Relaxed structures: Ge5SiC2

One point defect at a time was put into Ge5SiC2: C vacancy (site 2 of 2); Ge vacancy (next to 3 Ge and 1 Si). The perfect cell has 32 atoms. Its lattice was held, and the atoms relaxed.

A neutral C vacancy (site 2 of 2) in Ge5SiC2 (P3m1), 32-atom cell, relaxed in PBEsol (GPAW):
{"group": "P3m1", "cell": {"a": 7.174, "c": 12.03}, "sites": [["C", "1c", "2/3", "1/3", 0.0662], ["C", "3d", 0.0064, 0.5032, 0.8529], ["C", "3d", 0.1683, 0.3366, 0.0688], ["Ge", "1a", 0, 0, 0.8135], ["Ge", "1b", "1/3", "2/3", 0.1222], ["Ge", "1b", "1/3", "2/3", 0.3269], ["Ge", "1c", "2/3", "1/3", 0.6031], ["Ge", "1c", "2/3", "1/3", 0.9002], ["Ge", "3d", 0.0205, 0.5103, 0.6857], ["Ge", "3d", 0.1262, 0.2523, 0.6092], ["Ge", "3d", 0.1769, 0.3539, 0.9026], ["Ge", "3d", 0.3281, 0.1641, 0.321], ["Ge", "3d", 0.333, 0.1665, 0.1156], ["Si", "1c", "2/3", "1/3", 0.4053], ["Si", "3d", 0.1669, 0.3337, 0.4115]]}

A neutral Ge vacancy (next to 3 Ge and 1 Si) in Ge5SiC2 (P3m1), 32-atom cell, relaxed in PBEsol (GPAW):
{"group": "P3m1", "cell": {"a": 7.174, "c": 12.03}, "sites": [["C", "1a", 0, 0, 0.0756], ["C", "1b", "1/3", "2/3", 0.8555], ["C", "3d", 0.3295, 0.1648, 0.857], ["C", "3d", 0.5001, 0.0002, 0.0716], ["Ge", "1a", 0, 0, 0.9126], ["Ge", "1b", "1/3", "2/3", 0.6887], ["Ge", "1c", "2/3", "1/3", 0.1214], ["Ge", "1c", "2/3", "1/3", 0.3267], ["Ge", "3d", 0.1521, 0.3042, 0.3297], ["Ge", "3d", 0.1663, 0.3325, 0.124], ["Ge", "3d", 0.2659, 0.1329, 0.6902], ["Ge", "3d", 0.5003, 0.0006, 0.9048], ["Ge", "3d", 0.5092, 0.0184, 0.604], ["Si", "1a", 0, 0, 0.4512], ["Si", "3d", 0.0089, 0.5045, 0.4067]]}
